Relaxed structures: H2MnO2

In H2MnO2, every Mn atom was replaced by Fe or Ni. Each began in the structure of H2MnO2, and the atoms and the lattice relaxed within its symmetry.

H2FeO2 (C2/m), spin-polarized, not the ground state, relaxed in rev-vdW-DF2 (VASP):
{"group": "C2/m", "cell": {"a": 5.681, "b": 3.206, "c": 4.488, "beta": 90.75}, "sites": [["Fe", "2a", 0, 0, 0], ["H", "4i", 0.1664, 0.5, 0.5538], ["O", "4i", 0.1678, 0.5, 0.7721]]}

H2NiO2 (C2/m), spin-polarized, relaxed in rev-vdW-DF2 (VASP):
{"group": "C2/m", "cell": {"a": 5.486, "b": 3.135, "c": 4.436, "beta": 90.03}, "sites": [["H", "4i", 0.1659, 0.5, 0.556], ["Ni", "2a", 0, 0, 0], ["O", "4i", 0.1687, 0.5, 0.777]]}

H2FeO2 (C2/m), held on the lattice of H2MnO2, spin-polarized, relaxed in rev-vdW-DF2 (VASP):
{"group": "C2/m", "cell": {"a": 5.722, "b": 3.317, "c": 4.626, "beta": 90.22}, "sites": [["Fe", "2a", 0, 0, 0], ["H", "4i", 0.1701, 0.5, 0.4273], ["O", "4i", 0.169, 0.5, 0.2156]]}
